Tetragonal LaHgSbO from first principles

LaHgSbO was derived from LaZnAsO (P4/nmm) by replacing Zn by Hg, then replacing As by Sb.

Method
Our DFT code relaxed the cell in r2SCAN, with our DFT code's soft PAW datasets, plane waves to 500 eV, Gaussian smearing of 0.1 eV. A copy was also relaxed with PBEsol (our DFT code), the machine-learned potential MACE-MPA-0 and SCAN+rVV10 (VASP).

Computing times, on virtual CPUs of a shared AMD EPYC server
Method | k-points | One run
r2SCAN (our DFT code) | 9×9×4 | 71 s on 1 CPU
PBEsol (our DFT code) | 9×9×4 | 34 s on 1 CPU
r2SCAN+rVV10 (VASP) | 9×9×4 | not given
SCAN+rVV10 (VASP) | 9×9×4 | not given
HSE06 (our DFT code) | 9×9×4 | 45 s on 8 CPUs
MACE-MPA-0 | n/a | under 1 s on 1 CPU
One run is the wall time to compute the 8-atom cell from scratch, at fixed geometry with those k-points, plus any analysis of its bands, orbitals and charges, which differs between methods.

A machine-learned potential finds that this structure, once disturbed, distorts and gains at least 89 meV per atom. SCAN+rVV10 is the meta-GGA SCAN with nonlocal correlation for dispersion forces. The density of states is a broadened average over interpolated bands, and can be 20% or more from the value at the Fermi level itself.

Structure
The crystal is tetragonal (P4/nmm). Its primitive cell in POSCAR format:
LaHgSbO
1.0
4.3635 0 0
0 4.3635 0
0 0 9.773
O Hg Sb La
2 2 2 2
Direct
0 0 0.5
0.5 0.5 0.5
0 0 0
0.5 0.5 0
0.5 0 0.7997
0 0.5 0.2003
0.5 0 0.3878
0 0.5 0.6122

Properties
Property | Method and value
Formation energy (eV/atom) | r2SCAN gives −1.763, PBEsol gives −1.649, MACE-MPA-0 gives −1.646, SCAN+rVV10 gives −1.823
Volume per atom (Å³) | r2SCAN gives 23.26, PBEsol gives 22.25, MACE-MPA-0 gives 23.22, SCAN+rVV10 gives 22.63
Bulk modulus (GPa) | MACE-MPA-0 gives 62
Density of states at E_F (states/eV per atom) | r2SCAN gives 0.06, PBEsol gives 0.07, SCAN+rVV10 gives 0.09
Highest phonon at Γ (cm⁻¹) | r2SCAN gives 351, PBEsol gives 342, MACE-MPA-0 gives 350

It has no band gap in r2SCAN, and the states at the Fermi level are mainly Sb p.

Stability
At 0 K, r2SCAN finds no imaginary vibration at the zone centre, though PBEsol finds almost no stiffness against one strain.